Crystal record: NiNbO4 (I41md)

The starting structure is a calculated one from the Alexandria database (agm002173597).

How was it computed?
PBEsol: plane-wave DFT, gave the structure
HSE06: hybrid DFT, at the PBEsol geometry
MACE-MPA-0: machine-learned potential, relaxed for itself

Computing times, on virtual CPUs of a shared AMD EPYC server
Method | k-points | One run
PBEsol | 6×6×6 | 48 s on 1 CPU
r2SCAN | 6×6×6 | 51 s on 1 CPU
HISS | 3×3×3 | 1.7 min on 1 CPU
HSE06 | 3×3×3 | 84 s on 1 CPU
MACE-MPA-0 | n/a | under 1 s on 1 CPU
PBEsol+DMFT (w2dynamics) | 8×8×8 | not given
One run is the wall time to compute the 12-atom cell from scratch, at fixed geometry with those k-points, plus any analysis of its bands, orbitals and charges, which differs between methods. Semilocal runs correct the energies, forces and stresses of HISS and HSE06 for a coarse k-mesh, and a single run's time leaves them out. DMFT's k-points and times are for primitive cells, which can have fewer atoms, and one run covers its bands and all the iterations of its loop.

The HSE06 k-mesh is coarse, which can put its gap about 0.1 eV off. Bulk NiNbO4 was computed with parallel spins. At its relaxed geometry under PBEsol, the lower of two antiparallel starts ends about 15 meV per magnetic atom higher, and no other order was tried.

Where are the atoms?
The crystal is tetragonal (I41md). Its primitive cell in POSCAR format:
NiNbO4
1.0
-3.279 3.279 2.9083
3.279 -3.279 2.9083
3.279 3.279 -2.9083
O Ni Nb
8 2 2
Direct
0.194 0.9967 0.1973
0.7467 0.0494 0.3027
0.7994 0.9967 0.8027
0.7467 0.444 0.6973
0.7048 0.509 0.1958
0.259 0.5632 0.3042
0.3132 0.509 0.8042
0.259 0.9548 0.6958
0.7509 0.7509 0
0.5009 0.0009 0.5
0.2416 0.2416 0
0.9916 0.4916 0.5

What is known of its stability?
At 0 K, PBEsol finds no imaginary vibration at the zone centre, though MACE-MPA-0 finds it unstable, with imaginary vibration at the zone centre (down to 79i cm⁻¹).

What does the calculation predict?
Method | Band gap (eV) | Formation energy (eV/atom) | Spin moment per atom (μB) | Volume per atom (Å³)
PBEsol | 0.32 | −1.847 | 0.17 | 10.42
HSE06 | 2.15 | n/a | 0.17 | n/a
MACE-MPA-0 | n/a | n/a | n/a | 11.18

In PBEsol the valence edge is mainly Ni d and O p; the conduction edge is mainly Ni d. The hybrid HISS in a DFT program disagrees on the band gap, giving 2.70 eV. Dynamical mean-field theory (PBEsol+DMFT in w2dynamics; U = 8.9 eV and J = 0.93 eV on Ni d; a static U of 8 eV on O p) describes the paramagnet at 600 K. Such results depend on U and J, and some true Mott insulators stay metals. The paramagnet is a bad metal, in which d electrons of Ni scatter too strongly to form quasiparticles, so it has no mass enhancement. It has unscreened d moments of up to 0.9 μB.